Relaxed structures: InCrO3

In InCrO3, every In atom was replaced by Al, Sc or Ga. Each began in the structure of InCrO3, and the atoms and the lattice relaxed within its symmetry.

AlCrO3 (R3c), spin-polarized, relaxed in PBE (Quantum ESPRESSO):
{"group": "R3c", "cell": {"a": 4.93, "c": 13.35}, "sites": [["Al", "6a", 0, 0, 0.3506], ["Cr", "6a", 0, 0, 0.1494], ["O", "18b", 0.0393, 0.3543, 0.9167]]}

GaCrO3 (R3c), held on the lattice of InCrO3, spin-polarized, relaxed in PBE (Quantum ESPRESSO):
{"group": "R3c", "cell": {"a": 5.306, "c": 13.857}, "sites": [["Cr", "6a", 0, 0, 0.349], ["Ga", "6a", 0, 0, 0.142], ["O", "18b", 0.0336, 0.3669, 0.4197]]}
